Relaxed structures: Hf2Ge

In Hf2Ge, one Hf atom in 16 was replaced by Cr, Pd or Ir. All runs used one cell of 24 atoms, in which the atoms and the lattice relaxed.

Cr substituting for Hf in Hf2Ge (I4/mcm), 1 in 16, spin-polarized, relaxed in r2SCAN:
{"group": "Imm2", "cell": {"a": 9.261, "b": 10.573, "c": 9.304}, "sites": [["Cr", "2b", 0, 0.5, 0.3467], ["Ge", "8e", 0.2456, 0.3767, 0.2511], ["Ge", "8e", 0.2485, 0.3756, 0.7491], ["Hf", "2a", 0, 0, 0.3448], ["Hf", "2a", 0, 0, 0.6572], ["Hf", "2b", 0, 0.5, 0.6484], ["Hf", "4c", 0.1565, 0, 0.9998], ["Hf", "4c", 0.1567, 0.5, 0.9992], ["Hf", "4d", 0, 0.2488, 0.8459], ["Hf", "4d", 0, 0.2492, 0.1562], ["Hf", "8e", 0.1569, 0.2477, 0.4999]]}

Cr substituting for Hf in Hf2Ge (I4/mcm), 1 in 16, spin-polarized, relaxed in PBEsol:
{"group": "Imm2", "cell": {"a": 9.11, "b": 10.524, "c": 9.213}, "sites": [["Cr", "2b", 0, 0.5, 0.3423], ["Ge", "8e", 0.2414, 0.3781, 0.2532], ["Ge", "8e", 0.2478, 0.3756, 0.7496], ["Hf", "2a", 0, 0, 0.3446], ["Hf", "2a", 0, 0, 0.6592], ["Hf", "2b", 0, 0.5, 0.6371], ["Hf", "4c", 0.1565, 0.5, 0.0004], ["Hf", "4c", 0.1576, 0, 0], ["Hf", "4d", 0, 0.2469, 0.8454], ["Hf", "4d", 0, 0.2496, 0.1564], ["Hf", "8e", 0.1575, 0.2473, 0.5004]]}

Cr substituting for Hf in Hf2Ge (I4/mcm), 1 in 16, spin-polarized, relaxed in r2SCAN+rVV10:
{"group": "Imm2", "cell": {"a": 9.228, "b": 10.538, "c": 9.275}, "sites": [["Cr", "2b", 0, 0.5, 0.3463], ["Ge", "8e", 0.2454, 0.3767, 0.2511], ["Ge", "8e", 0.2485, 0.3756, 0.7492], ["Hf", "2a", 0, 0, 0.3449], ["Hf", "2a", 0, 0, 0.6572], ["Hf", "2b", 0, 0.5, 0.6479], ["Hf", "4c", 0.1566, 0, 0.9998], ["Hf", "4c", 0.1566, 0.5, 0.9993], ["Hf", "4d", 0, 0.2487, 0.8459], ["Hf", "4d", 0, 0.2491, 0.1561], ["Hf", "8e", 0.1568, 0.2477, 0.5]]}

Pd substituting for Hf in Hf2Ge (I4/mcm), 1 in 16, relaxed in r2SCAN:
{"group": "Imm2", "cell": {"a": 9.258, "b": 10.633, "c": 9.267}, "sites": [["Ge", "8e", 0.2471, 0.3761, 0.7476], ["Ge", "8e", 0.2471, 0.3758, 0.2512], ["Hf", "2a", 0, 0, 0.3442], ["Hf", "2a", 0, 0, 0.6584], ["Hf", "2b", 0, 0.5, 0.6486], ["Hf", "4c", 0.1581, 0.5, 0.998], ["Hf", "4c", 0.1581, 0, 0.9989], ["Hf", "4d", 0, 0.2497, 0.1588], ["Hf", "4d", 0, 0.2497, 0.847], ["Hf", "8e", 0.1574, 0.2445, 0.5], ["Pd", "2b", 0, 0.5, 0.3482]]}

Pd substituting for Hf in Hf2Ge (I4/mcm), 1 in 16, relaxed in PBEsol:
{"group": "Imm2", "cell": {"a": 9.163, "b": 10.569, "c": 9.209}, "sites": [["Ge", "8e", 0.2467, 0.376, 0.7482], ["Ge", "8e", 0.2468, 0.3757, 0.251], ["Hf", "2a", 0, 0, 0.3442], ["Hf", "2a", 0, 0, 0.6588], ["Hf", "2b", 0, 0.5, 0.6472], ["Hf", "4c", 0.1581, 0.5, 0.9984], ["Hf", "4c", 0.159, 0, 0.9994], ["Hf", "4d", 0, 0.2488, 0.1583], ["Hf", "4d", 0, 0.2491, 0.8477], ["Hf", "8e", 0.1575, 0.245, 0.5002], ["Pd", "2b", 0, 0.5, 0.3446]]}

Pd substituting for Hf in Hf2Ge (I4/mcm), 1 in 16, relaxed in r2SCAN+rVV10:
{"group": "Imm2", "cell": {"a": 9.224, "b": 10.596, "c": 9.239}, "sites": [["Ge", "8e", 0.247, 0.3758, 0.2512], ["Ge", "8e", 0.2471, 0.3761, 0.7477], ["Hf", "2a", 0, 0, 0.3442], ["Hf", "2a", 0, 0, 0.6584], ["Hf", "2b", 0, 0.5, 0.6483], ["Hf", "4c", 0.158, 0.5, 0.9981], ["Hf", "4c", 0.1582, 0, 0.999], ["Hf", "4d", 0, 0.2496, 0.1586], ["Hf", "4d", 0, 0.2496, 0.8471], ["Hf", "8e", 0.1573, 0.2447, 0.5001], ["Pd", "2b", 0, 0.5, 0.3473]]}

Ir substituting for Hf in Hf2Ge (I4/mcm), 1 in 16, relaxed in r2SCAN:
{"group": "Imm2", "cell": {"a": 9.168, "b": 10.633, "c": 9.272}, "sites": [["Ge", "8e", 0.2433, 0.3775, 0.2514], ["Ge", "8e", 0.2466, 0.3764, 0.7483], ["Hf", "2a", 0, 0, 0.3445], ["Hf", "2a", 0, 0, 0.6587], ["Hf", "2b", 0, 0.5, 0.6408], ["Hf", "4c", 0.1586, 0.5, 0.9986], ["Hf", "4c", 0.1592, 0, 0.9991], ["Hf", "4d", 0, 0.2468, 0.8481], ["Hf", "4d", 0, 0.2481, 0.1582], ["Hf", "8e", 0.1586, 0.245, 0.4996], ["Ir", "2b", 0, 0.5, 0.3507]]}

Ir substituting for Hf in Hf2Ge (I4/mcm), 1 in 16, relaxed in PBEsol:
{"group": "Imm2", "cell": {"a": 9.09, "b": 10.566, "c": 9.21}, "sites": [["Ge", "8e", 0.2434, 0.3771, 0.2513], ["Ge", "8e", 0.2463, 0.3762, 0.7488], ["Hf", "2a", 0, 0, 0.3443], ["Hf", "2a", 0, 0, 0.6592], ["Hf", "2b", 0, 0.5, 0.6394], ["Hf", "4c", 0.1583, 0.5, 0.9991], ["Hf", "4c", 0.1598, 0, 0.9994], ["Hf", "4d", 0, 0.2464, 0.8485], ["Hf", "4d", 0, 0.2476, 0.158], ["Hf", "8e", 0.1585, 0.2454, 0.5], ["Ir", "2b", 0, 0.5, 0.3468]]}

Ir substituting for Hf in Hf2Ge (I4/mcm), 1 in 16, relaxed in r2SCAN+rVV10:
{"group": "Imm2", "cell": {"a": 9.137, "b": 10.597, "c": 9.242}, "sites": [["Ge", "8e", 0.2434, 0.3775, 0.2514], ["Ge", "8e", 0.2466, 0.3763, 0.7484], ["Hf", "2a", 0, 0, 0.3446], ["Hf", "2a", 0, 0, 0.6587], ["Hf", "2b", 0, 0.5, 0.641], ["Hf", "4c", 0.1584, 0.5, 0.9988], ["Hf", "4c", 0.1592, 0, 0.9991], ["Hf", "4d", 0, 0.2468, 0.8481], ["Hf", "4d", 0, 0.2482, 0.1582], ["Hf", "8e", 0.1585, 0.2451, 0.4996], ["Ir", "2b", 0, 0.5, 0.3497]]}

Ir substituting for Hf in Hf2Ge (I4/mcm), 1 in 16, relaxed in HSE06:
{"group": "Imm2", "cell": {"a": 9.194, "b": 10.642, "c": 9.299}, "sites": [["Ge", "8e", 0.2424, 0.3778, 0.2517], ["Ge", "8e", 0.2465, 0.3766, 0.7481], ["Hf", "2a", 0, 0, 0.3451], ["Hf", "2a", 0, 0, 0.6586], ["Hf", "2b", 0, 0.5, 0.6398], ["Hf", "4c", 0.1591, 0, 0.9989], ["Hf", "4c", 0.1592, 0.5, 0.9985], ["Hf", "4d", 0, 0.2468, 0.8486], ["Hf", "4d", 0, 0.2479, 0.1585], ["Hf", "8e", 0.159, 0.2444, 0.4993], ["Ir", "2b", 0, 0.5, 0.3511]]}

Ir substituting for Hf in Hf2Ge (I4/mcm), 1 in 16, relaxed in HSE12s:
{"group": "Imm2", "cell": {"a": 9.207, "b": 10.642, "c": 9.304}, "sites": [["Ge", "8e", 0.2423, 0.3779, 0.252], ["Ge", "8e", 0.2467, 0.3766, 0.748], ["Hf", "2a", 0, 0, 0.3449], ["Hf", "2a", 0, 0, 0.6588], ["Hf", "2b", 0, 0.5, 0.639], ["Hf", "4c", 0.159, 0, 0.999], ["Hf", "4c", 0.1591, 0.5, 0.9984], ["Hf", "4d", 0, 0.2471, 0.8481], ["Hf", "4d", 0, 0.2483, 0.1587], ["Hf", "8e", 0.1591, 0.2444, 0.4995], ["Ir", "2b", 0, 0.5, 0.3507]]}
